V2In (I4/mmm)

V2In was derived from V2Al (I4/mmm) by replacing Al by In.

Method
Structure relaxed by r2SCAN in our DFT code. Relaxed separately: the hybrid HSE06 (our DFT code).

Computing times, on virtual CPUs of a shared AMD EPYC server
Method | k-points | One run
r2SCAN (our DFT code) | 11×11×11 | 29 s on 1 CPU
MS-PBEl (VASP) | 11×11×11 | not given
r2SCAN+D3(BJ) (our DFT code) | 11×11×11 | 16 s on 1 CPU
HSE06 (our DFT code) | 9×9×9 | 53 s on 2 CPUs
HSEsol (our DFT code) | 9×9×9 | 39 s on 2 CPUs
RPA@r2SCAN (VASP) | n/a | not given
PBEsol+DMFT (w2dynamics) | 18×18×18 | not given
One run is the wall time to compute the 3-atom cell from scratch, at fixed geometry with those k-points, plus any analysis of its bands, orbitals and charges, which differs between methods. The RPA's time for a cell covers about twenty starts of its program, on the primitive cell and several k-meshes, which count as one run. DMFT's k-points and times are for primitive cells, which can have fewer atoms, and one run covers its bands and all the iterations of its loop.

The plasma energy is the unscreened one, from the bands' slopes on the Fermi surface, which was sampled on a fine grid of its own, and not on the k-mesh. It is not the plasmon's energy, which is shifted by transitions between bands. Among metals that have been measured, Drude fits to optical data mostly come within 10% of such values for simple and noble metals. They are up to about 40% lower for transition metals and their compounds, and lower still for strongly correlated ones. The mean over directions is a root mean square, and can be far from the value in any one direction: here the values in the basal plane and along c differ by a factor of up to 2.3. The resistivity is only the part that phonons cause in a perfect, ordered crystal, by the Boltzmann equation with harmonic phonons and no thermal expansion. In tests, half of 74 compounds measured 1.1 to 2 times r2SCAN's value, or 1.2 to 2.1 times PBEsol's, in part from their defects. A quarter measured more, carbides often several times as much, and a few about a third less than was computed. The mean over directions is the inverse of the mean conductivity, and is near a polycrystal's value. HSE06 tends to make a metal's bands too wide and its moments too large, so a GGA is often nearer to measurement.

Structure
data_V2In
_symmetry_space_group_name_H-M 'I4/mmm'
_symmetry_Int_Tables_number 139
_cell_length_a 3.184
_cell_length_b 3.184
_cell_length_c 9.393
_cell_angle_alpha 90
_cell_angle_beta 90
_cell_angle_gamma 90
loop_
_atom_site_label
_atom_site_fract_x
_atom_site_fract_y
_atom_site_fract_z
In1 0 0 0
V1 0 0 0.3072

Properties
Method | Formation energy (eV/atom) | Volume per atom (Å³) | Resistivity from phonons at 300 K (mean over directions), in μΩ cm | Drude plasma energy (mean over directions), in eV
r2SCAN | −0.016 | 15.88 | 16.4 | 4.20
HSE06 | −0.045 | 15.72 | n/a | n/a

It has no band gap in r2SCAN, and the states at the Fermi level are mainly V d. It has none in HSE06 or HSEsol either. Dynamical mean-field theory (PBEsol+DMFT in w2dynamics; U = 4.9 eV and J = 0.64 eV on V d) describes the paramagnet at 600 K. Such results depend on U and J. The paramagnet is a Fermi liquid. It has a mass enhancement of 1.4 and no large unscreened d moment.

Stability
At 0 K, r2SCAN finds no imaginary vibration in a supercell of 192 atoms. The RPA's numerical error is about 5 meV per atom in a crystal with a clear gap and 15 in one without, or at times three times that, so it doesn't resolve smaller differences. In RPA@r2SCAN (VASP), at the r2SCAN geometry, this crystal's formation energy from the elements is −0.018 eV/atom.